Relaxed structures: Y2CoAgBi2

Films of Y2CoAgBi2 with (11-20) faces were cut to different thicknesses. Each has the bulk's composition, and bare surfaces. Indices refer to the conventional cell of the ordered crystal (R3m). On the cubic axes of the simpler crystal in which Co and Ag aren't told apart, (11-20) is of the type {110}. The in-plane lattice was held at the bulk's, and all atoms relaxed.

The (11-20) surface of Y2CoAgBi2 (R3m), 4.6 Å film, relaxed in PBEsol (VASP):
12
Lattice="8.0219 0.0003 0 -2.6899 7.5823 0 0 0 15.3226" pbc="T T F"
Ag 4.023 2.823 6.23
Bi -1.235 3.983 6.227
Bi 1.222 7.46 6.543
Y 1.137 1.75 6.566
Y 4.156 5.804 6.852
Co -1.341 6.614 6.949
Co 0.004 2.823 8.373
Y 5.501 2.013 8.471
Bi 2.567 3.668 8.78
Y -0.208 5.541 8.757
Bi 0.11 0.192 9.096
Ag 2.679 6.615 9.093

The (11-20) surface of Y2CoAgBi2 (R3m), 7.0 Å film, relaxed in PBEsol (VASP):
18
Lattice="8.0219 0.0003 0 -2.6899 7.5823 0 0 0 17.6451" pbc="T T F"
Ag 4.343 2.533 6.171
Bi 1.122 7.32 6.202
Bi -1.148 3.94 6.313
Y 4.128 5.683 6.619
Y 1.3 1.849 6.656
Co -1.518 6.661 6.785
Bi 7.925 0.146 8.823
Y 5.45 2.284 8.823
Co 0.071 2.833 8.823
Bi 2.556 3.883 8.823
Y -0.294 5.711 8.823
Ag 2.438 6.892 8.823
Co -1.518 6.661 10.86
Y 1.3 1.849 10.989
Y 4.128 5.683 11.026
Bi -1.148 3.94 11.332
Bi 1.122 7.32 11.443
Ag 4.343 2.533 11.474

The (11-20) surface of Y2CoAgBi2 (R3m), 9.3 Å film, relaxed in PBEsol (VASP):
24
Lattice="8.0219 0.0003 0 -2.6899 7.5823 0 0 0 19.9677" pbc="T T F"
Ag 4.319 2.575 6.11
Bi 1.168 7.328 6.228
Bi -1.113 3.929 6.351
Y 4.217 5.691 6.615
Y 1.261 1.795 6.656
Co -1.436 6.625 6.836
Y 5.383 2.1 8.711
Co -0.056 2.828 8.749
Bi 2.518 3.831 8.755
Ag 2.56 6.761 8.782
Bi -0.005 0.092 8.9
Y -0.202 5.731 8.861
Y 1.143 1.94 11.106
Bi -1.35 3.883 11.068
Bi 3.863 0.04 11.213
Ag 3.905 2.97 11.185
Co -1.401 6.619 11.219
Y 4.038 5.891 11.256
Co -0.091 2.834 13.131
Y -0.084 5.586 13.312
Y 5.562 1.9 13.353
Bi 0.232 0.138 13.617
Bi 2.513 3.537 13.74
Ag 2.974 6.366 13.858
